Sn2Bi2Te5 (Cm)

This crystal was built from Ge2Bi2Te5 (Cm; itself made from Ge2Sb2Te5 by substitution) by replacing Ge by Sn.

How was it computed?
PBEsol: plane-wave DFT, gave the structure
PET-MAD-S 1.6: machine-learned potential, relaxed for itself

Computing times, on virtual CPUs of a shared Intel Xeon (Granite Rapids) server
Method | k-points | One run
PBEsol | 5×5×4 | 5.4 min on 1 CPU
r2SCAN | 5×5×4 | 3.8 min on 1 CPU
HSE03 | 3×3×2 | 5.2 min on 2 CPUs
PET-MAD-S 1.6 | n/a | under 1 s on 1 CPU
One run is the wall time to compute the 9-atom cell from scratch, at fixed geometry with those k-points, plus any analysis of its bands, orbitals and charges, which differs between methods.

Where are the atoms?
The crystal is monoclinic, Cm (No. 8), with a = 13.899 Å, b = 6.260 Å, c = 9.829 Å, β = 135.0°. Its sites are Sn 2a (0.4853, 0, 0.985), 2a (0.0961, 0, 0.377); Te 2a (0.8040, 0, 0.209), 2a (0.4009, 0, 0.604), 2a (0.9991, 0, 0.994), 2a (0.6068, 0, 0.405), 2a (0.1954, 0, 0.800); Bi 2a (0.6958, 0, 0.809), 2a (0.3166, 0, 0.216). Sn has 6 Te at 2.97 to 3.33 Å; Bi has 6 Te at 3.02 to 3.26 Å.

What does the calculation predict?
Method | Formation energy (eV/atom) | Volume per atom (Å³) | Bulk modulus (GPa)
PBEsol | −0.200 | 33.61 | n/a
PET-MAD-S 1.6 | −0.250 | 35.45 | 29

It has no band gap in PBEsol.

What has been measured?
A sample of this composition has been made, with a cell that fits P-3m1 (Kuropatwa, 2012).

What is known of its stability?
At 0 K, PET-MAD-S 1.6 finds a vibration that is very soft or unstable.